Relaxed structures: LaRhP

In LaRhP, one P atom in 10 was replaced by C, Cl or Sb. All runs used one cell of 30 atoms, in which the atoms and the lattice relaxed.

C substituting for P in LaRhP (I41md), 1 in 10, relaxed in r2SCAN:
30
Lattice="-4.1879 -8.2839 0 8.3852 -4.1466 0 -6.2865 -2.0687 7.023" pbc="T T T"
P 2.103 -10.393 1.116
P -2.095 -6.178 1.116
P 2.05 -6.239 1.127
P 2.145 -2.048 1.127
C -2.095 -2.071 1.476
Rh 2.089 -12.64 2.059
Rh -2.082 -3.931 2.059
Rh -2.02 -8.253 2.321
Rh 2.028 -8.319 2.321
Rh 2.098 -4.144 2.258
La -4.151 -10.34 3.46
La -4.189 -6.212 3.465
La 4.159 -6.231 3.46
La 0.01 -10.34 3.556
La -0.003 -6.232 3.556
P -6.298 -8.295 4.516
P -2.08 -4.13 4.516
P -2.09 -12.428 4.61
P -2.026 -8.298 4.725
P 2.033 -8.273 4.725
Rh -4.206 -8.297 5.713
Rh -4.172 -4.128 5.713
Rh -4.199 -12.409 5.752
Rh -8.366 -8.3 5.752
Rh 0.004 -8.286 6.558
La -6.19 -6.267 6.937
La -2.187 -6.158 6.937
La -6.283 -10.354 6.987
La -2.191 -10.394 6.981
La -10.375 -10.315 6.981

C substituting for P in LaRhP (I41md), 1 in 10, relaxed in PBEsol:
30
Lattice="-4.1377 -8.2126 0 8.2846 -4.1108 0 -6.2111 -2.0509 6.935" pbc="T T T"
P 2.075 -10.299 1.114
P 2.017 -6.192 1.109
P -2.068 -6.13 1.114
P 2.128 -2.024 1.109
C -2.07 -2.053 1.424
Rh 2.061 -12.525 2.03
Rh -2.054 -3.903 2.03
Rh 2.073 -4.108 2.22
Rh -1.993 -8.187 2.31
Rh 2 -8.242 2.31
La -4.099 -10.253 3.409
La -4.139 -6.159 3.423
La 4.106 -6.175 3.409
La 0.011 -10.263 3.513
La -0.004 -6.166 3.513
P -6.213 -8.223 4.455
P -2.064 -4.095 4.455
P -2.065 -12.321 4.557
P -1.972 -8.227 4.683
P 1.98 -8.202 4.683
Rh -4.14 -8.237 5.644
Rh -4.137 -4.081 5.644
Rh -4.158 -12.291 5.686
Rh -8.257 -8.239 5.686
Rh 0.004 -8.214 6.407
La -6.207 -10.265 6.904
La -2.156 -10.313 6.903
La -10.258 -10.217 6.903
La -6.119 -6.219 6.852
La -2.158 -6.099 6.852

Cl substituting for P in LaRhP (I41md), 1 in 10, relaxed in r2SCAN:
30
Lattice="-4.092 -8.3405 0 8.1966 -4.1765 0 -6.1443 -2.082 7.2552" pbc="T T T"
La 0.005 -8.343 0.05
P 2.044 -10.376 1.136
P -2.034 -6.31 1.136
Cl 6.149 -6.261 1.187
P 2.081 -6.236 1.168
P 2.021 -2.11 1.168
Rh 2.074 -12.353 2.445
Rh -2.118 -8.38 2.351
Rh 2.128 -8.306 2.351
Rh -2.064 -4.334 2.445
Rh 2.051 -4.173 2.361
La 0.032 -10.415 3.605
La -4.093 -6.255 3.597
La -0.022 -6.271 3.605
La -4.112 -10.442 3.662
La 4.122 -6.244 3.662
P -2.041 -12.513 4.764
P -6.126 -8.37 4.832
P -2.115 -8.371 4.765
P 2.125 -8.315 4.765
P -2.06 -4.139 4.832
Rh 0.005 -8.343 5.749
Rh -4.079 -12.525 5.993
Rh -8.2 -8.325 5.993
Rh -4.091 -8.328 6.048
Rh -4.096 -4.181 6.048
La -2.043 -14.562 7.223
La -2.039 -10.464 7.223
La -6.15 -6.308 7.243
La -2.037 -6.201 7.243

Cl substituting for P in LaRhP (I41md), 1 in 10, relaxed in PBEsol:
30
Lattice="-4.0573 -8.225 0 8.1223 -4.1164 0 -6.0898 -2.0543 7.1722" pbc="T T T"
La 0.003 -8.227 0.045
P 2.025 -10.249 1.131
P -2.019 -6.204 1.131
P 2.051 -6.154 1.152
Cl 6.093 -6.172 1.159
P 2.012 -2.074 1.152
Rh -2.09 -8.251 2.33
Rh 2.096 -8.202 2.33
Rh 2.032 -4.114 2.338
Rh 2.054 -12.24 2.394
Rh -2.047 -4.213 2.394
La -4.072 -10.294 3.617
La 0.023 -10.27 3.569
La -4.058 -6.168 3.563
La -0.017 -6.184 3.569
La 4.078 -6.159 3.617
P -2.025 -12.339 4.713
P -2.078 -8.249 4.714
P 2.084 -8.204 4.714
P -6.079 -8.249 4.762
P -2.037 -4.087 4.762
Rh 0.003 -8.227 5.759
Rh -4.048 -12.353 5.926
Rh -8.125 -8.208 5.926
Rh -4.06 -8.21 5.965
Rh -4.056 -4.126 5.965
La -2.027 -14.366 7.14
La -2.024 -10.312 7.14
La -6.098 -6.208 7.16
La -2.018 -6.128 7.16

Sb substituting for P in LaRhP (I41md), 1 in 10, relaxed in r2SCAN:
30
Lattice="-4.1672 -8.367 0 8.3316 -4.1821 0 -6.2494 -2.0925 7.2383" pbc="T T T"
La -0.001 -8.366 0.02
P 2.052 -10.424 1.133
P -2.054 -6.308 1.133
P 2.105 -6.283 1.169
Sb 6.248 -6.274 1.158
P 2.06 -2.083 1.169
Rh -2.106 -8.37 2.348
Rh 2.104 -8.363 2.348
Rh 2.082 -4.183 2.335
Rh 2.083 -12.362 2.458
Rh -2.085 -4.371 2.458
La -0.02 -10.476 3.606
La -4.167 -6.275 3.597
La 0.018 -6.257 3.606
La -4.141 -10.47 3.69
La 4.139 -6.263 3.69
P -2.085 -12.55 4.762
P -6.235 -8.403 4.811
P -2.127 -8.372 4.752
P 2.125 -8.361 4.752
P -2.099 -4.148 4.811
Rh -0.001 -8.366 5.749
Rh -4.171 -12.564 5.976
Rh -8.33 -8.354 5.976
Rh -4.158 -8.357 6.011
Rh -4.176 -4.194 6.011
La -2.14 -10.511 7.206
La -10.362 -10.407 7.206
La -6.194 -6.339 7.217
La -2.14 -6.212 7.217

Sb substituting for P in LaRhP (I41md), 1 in 10, relaxed in PBEsol:
30
Lattice="-4.1186 -8.2787 0 8.2332 -4.1373 0 -6.1759 -2.0707 7.1689" pbc="T T T"
La -0.002 -8.278 0.02
P 2.026 -10.313 1.119
P -2.03 -6.243 1.119
Sb 6.174 -6.207 1.147
P 2.095 -6.217 1.158
P 2.021 -2.06 1.158
Rh -2.086 -8.28 2.329
Rh 2.083 -8.276 2.329
Rh 2.058 -4.139 2.316
Rh 2.059 -12.232 2.439
Rh -2.063 -4.324 2.439
La -0.025 -10.361 3.565
La -4.118 -6.209 3.559
La 0.022 -6.195 3.565
La -4.096 -10.359 3.657
La 4.093 -6.197 3.657
P -2.061 -12.417 4.712
P -2.103 -8.286 4.706
P 2.1 -8.27 4.706
P -6.164 -8.327 4.767
P -2.072 -4.091 4.767
Rh -0.002 -8.278 5.7
Rh -4.12 -12.439 5.919
Rh -8.235 -8.258 5.919
Rh -4.111 -8.26 5.955
Rh -4.125 -4.159 5.955
La -2.01 -14.434 7.132
La -2.112 -10.4 7.132
La -6.126 -6.274 7.146
La -2.11 -6.144 7.146
